Relaxed structures: AgMn4O8

A uniaxial stress strained AgMn4O8 along [11-20]. Positive strain is tensile. Indices refer to the conventional cell of the ordered crystal (R-3m). The atoms and the rest of the lattice relaxed, so that the only stress is the imposed one.

AgMn4O8 (R-3m), +0.8% uniaxial strain along [11-20], spin-polarized, relaxed in PBEsol (VASP):
{"group": "C2/m", "cell": {"a": 9.785, "b": 5.705, "c": 6.529, "beta": 119.88}, "sites": [["Ag", "2d", 0, 0.5, 0.5], ["Mn", "2a", 0, 0, 0], ["Mn", "2b", 0, 0.5, 0], ["Mn", "4e", 0.25, 0.25, 0], ["O", "4i", 0.2237, 0.5, 0.1703], ["O", "4i", 0.2268, 0, 0.1749], ["O", "8j", 0.0256, 0.2524, 0.8253]]}

AgMn4O8 (R-3m), +1.6% uniaxial strain along [11-20], spin-polarized, relaxed in PBEsol (VASP):
{"group": "C2/m", "cell": {"a": 9.767, "b": 5.751, "c": 6.508, "beta": 119.84}, "sites": [["Ag", "2d", 0, 0.5, 0.5], ["Mn", "2a", 0, 0, 0], ["Mn", "2b", 0, 0.5, 0], ["Mn", "4e", 0.25, 0.25, 0], ["O", "4i", 0.2238, 0.5, 0.17], ["O", "4i", 0.227, 0, 0.1748], ["O", "8j", 0.0254, 0.2524, 0.8255]]}

AgMn4O8 (R-3m), +2.4% uniaxial strain along [11-20], spin-polarized, relaxed in PBEsol (VASP):
{"group": "C2/m", "cell": {"a": 9.75, "b": 5.796, "c": 6.487, "beta": 119.82}, "sites": [["Ag", "2d", 0, 0.5, 0.5], ["Mn", "2a", 0, 0, 0], ["Mn", "2b", 0, 0.5, 0], ["Mn", "4e", 0.25, 0.25, 0], ["O", "4i", 0.224, 0.5, 0.1698], ["O", "4i", 0.2272, 0, 0.1747], ["O", "8j", 0.0252, 0.2525, 0.8258]]}

AgMn4O8 (R-3m), +2.4% uniaxial strain along [11-20], other dimensions held, spin-polarized, relaxed in PBEsol (VASP):
{"group": "C2/m", "cell": {"a": 9.804, "b": 5.796, "c": 6.55, "beta": 119.93}, "sites": [["Ag", "2d", 0, 0.5, 0.5], ["Mn", "2a", 0, 0, 0], ["Mn", "2b", 0, 0.5, 0], ["Mn", "4e", 0.25, 0.25, 0], ["O", "4i", 0.2234, 0.5, 0.1675], ["O", "4i", 0.2268, 0, 0.1728], ["O", "8j", 0.0257, 0.2525, 0.8278]]}
